Relaxed structures: NbWTe4

A uniaxial stress strained NbWTe4 along [1-100]. Positive strain is tensile. The atoms and the rest of the lattice relaxed, so that the only stress is the imposed one.

NbWTe4 (P-6m2), +1.2% uniaxial strain along [1-100], relaxed in rev-vdW-DF2 (VASP):
{"group": "Amm2", "cell": {"a": 13.843, "b": 3.591, "c": 6.312}, "sites": [["Nb", "2a", 0, 0, 0.6668], ["Te", "4c", 0.1342, 0, 0.3347], ["Te", "4c", 0.3707, 0, 0.6653], ["W", "2b", 0.5, 0, 0.3331]]}

NbWTe4 (P-6m2), +2.4% uniaxial strain along [1-100], relaxed in rev-vdW-DF2 (VASP):
{"group": "Amm2", "cell": {"a": 13.809, "b": 3.579, "c": 6.387}, "sites": [["Nb", "2a", 0, 0, 0.6669], ["Te", "4c", 0.1341, 0, 0.3362], ["Te", "4c", 0.3708, 0, 0.6639], ["W", "2b", 0.5, 0, 0.3329]]}

NbWTe4 (P-6m2), +3.6% uniaxial strain along [1-100], relaxed in rev-vdW-DF2 (VASP):
{"group": "Amm2", "cell": {"a": 13.778, "b": 3.569, "c": 6.462}, "sites": [["Nb", "2a", 0, 0, 0.6667], ["Te", "4c", 0.134, 0, 0.3371], ["Te", "4c", 0.371, 0, 0.663], ["W", "2b", 0.5, 0, 0.333]]}

NbWTe4 (P-6m2), +3.6% uniaxial strain along [1-100], other dimensions held, relaxed in rev-vdW-DF2 (VASP):
{"group": "Amm2", "cell": {"a": 13.888, "b": 3.601, "c": 6.462}, "sites": [["Nb", "2a", 0, 0, 0.6667], ["Te", "4c", 0.1327, 0, 0.3362], ["Te", "4c", 0.3723, 0, 0.6638], ["W", "2b", 0.5, 0, 0.3332]]}
